Crystal record: InAl3AsBi3 (R3m)

This crystal was built from InAl3AsSb3 (R3m; itself made from AlSb by substitution) by replacing Sb by Bi.

r2SCAN: meta-GGA DFT (our DFT code), gave the structure
PBEsol: plane-wave DFT (our DFT code), relaxed for itself

Computing times, on virtual CPUs of a shared AMD EPYC server
Method | k-points | One run
r2SCAN (our DFT code) | 9×9×9 | 3.7 min on 1 CPU
PBEsol (our DFT code) | 9×9×9 | 2.1 min on 1 CPU
rMS-RPBEl (VASP) | 9×9×9 | not given
HSE12 (our DFT code) | 5×5×5 | 2.4 min on 4 CPUs
HSE06 (our DFT code) | 9×9×9 | 1.8 min on 16 CPUs
One run is the wall time to compute the 8-atom cell from scratch, at fixed geometry with those k-points, plus any analysis of its bands, orbitals and charges, which differs between methods.

For the thermal conductivity, force constants were fitted to randomly displaced supercells, with k-meshes of their own, for the phonons' Boltzmann equation with three-phonon, four-phonon and isotope scattering. The crystal is perfect, ordered and at its 0 K volume, and conduction and scattering by electrons are left out. With r2SCAN or PBEsol, half of about 90 measured crystals came within a fifth and nine in ten within a factor of 2, not counting the softest and most anharmonic, for which no value is given. Where a gap was too narrow for Born charges, long-range dipole forces are left out, which in tests changed a value by up to about 10%. A random alloy can conduct several times less than an ordered one, and tens of times less if its masses differ widely.

{"space_group": "R3m (No. 160, hexagonal axes)", "abc_angstrom": [4.443, 4.443, 43.807], "angles": [90, 90, 120], "sites": [["Al", "3a", 0, 0, 0.757], ["Al", "3a", 0, 0, 0.495], ["Al", "3a", 0, 0, 0.2463], ["As", "3a", 0, 0, 0.4386], ["In", "3a", 0, 0, 0.0006], ["Bi", "3a", 0, 0, 0.6944], ["Bi", "3a", 0, 0, 0.1836], ["Bi", "3a", 0, 0, 0.9345]]}

At 0 K, r2SCAN finds no imaginary vibration at the zone centre, though PBEsol finds a vibration that is very soft or unstable.

Formation energy (eV/atom): r2SCAN gives −0.096, PBEsol gives 0.031
Volume per atom (Å³): r2SCAN gives 31.20, PBEsol gives 30.91
Mean lattice thermal conductivity at 300 K (W/(m K)): r2SCAN gives 4.4
Bulk modulus (GPa): PBEsol gives 45

It has no band gap in r2SCAN. It has none in HSE06 either. With a new fit of force constants to other supercells, with denser k-meshes, and a denser mesh of phonons, r2SCAN gives a mean lattice thermal conductivity at 300 K of 5.3 W/(m K).